Trigonal PdNi3GeSi from first principles

The starting structure is that of Ni2Si (P6_3/mmc), with 1/4 of the Ni replaced by Pd and 1/2 of the Si replaced by Ge in one ordered arrangement.

The geometry is from PBEsol (VASP, 500 eV cutoff) under symmetry constraints. Values from the machine-learned potential PET-OMat-S follow a separate relaxation.

Computing times, on virtual CPUs of a shared server
Method | k-points | One run
PBEsol (VASP) | 11×11×7 | 1.7 min on 1 CPU
r2SCAN (VASP) | 11×11×7 | 3.2 min on 2 CPUs
PET-OMat-S | n/a | under 1 s on 1 CPU
One run is the wall time to compute the 6-atom cell from scratch, at fixed geometry with those k-points, plus any analysis of its bands, orbitals and charges, which differs between methods.

The properties listed below are for a state with no moment on Ni. The plasma energy is the unscreened one, from the bands' slopes on the Fermi surface, which was sampled on a fine grid of its own, and not on the k-mesh. It is not the plasmon's energy, which is shifted by transitions between bands. Among metals that have been measured, Drude fits to optical data mostly come within 10% of such values for simple and noble metals. They are up to about 40% lower for transition metals and their compounds, and lower still for strongly correlated ones. The mean over directions is a root mean square. The product ρλ of resistivity and mean free path follows from the Fermi surface alone, which was sampled on a fine grid of its own, and not on the k-mesh. It assumes one mean free path λ for all electrons, and gives neither ρ nor λ by itself. The smaller it is, the less resistivity a thin film's or wire's surfaces add. As a guide to real films it is rough: among metals that have been measured, fits to resistivity against thickness match it for some, and are larger for most, at times tenfold. The mean over directions is a harmonic one.

{"space_group": "P3m1 (No. 156)", "abc_angstrom": [3.963, 3.963, 5.228], "angles": [90, 90, 120], "sites": [["Si", "1c", 0.6667, 0.3333, 0.7734], ["Ni", "1c", 0.6667, 0.3333, 0.2315], ["Ni", "1a", 0, 0, 0.7612], ["Ni", "1b", 0.3333, 0.6667, 0.9958], ["Ge", "1a", 0, 0, 0.2343], ["Pd", "1b", 0.3333, 0.6667, 0.5039]]}

Formation energy (eV/atom): PBEsol gives −0.465, PET-OMat-S gives −0.397
Volume per atom (Å³): PBEsol gives 11.85, PET-OMat-S gives 12.32
Drude plasma energy (mean over directions), in eV: PBEsol gives 5.26
Resistivity times mean free path, ρλ (mean over directions), in 10⁻¹⁶ Ω m²: PBEsol gives 8.91

It has no band gap in PBEsol, and the states at the Fermi level are mainly Ni d.

At 0 K, PET-OMat-S finds it unstable, with imaginary vibration in a supercell of 48 atoms (down to 26i cm⁻¹).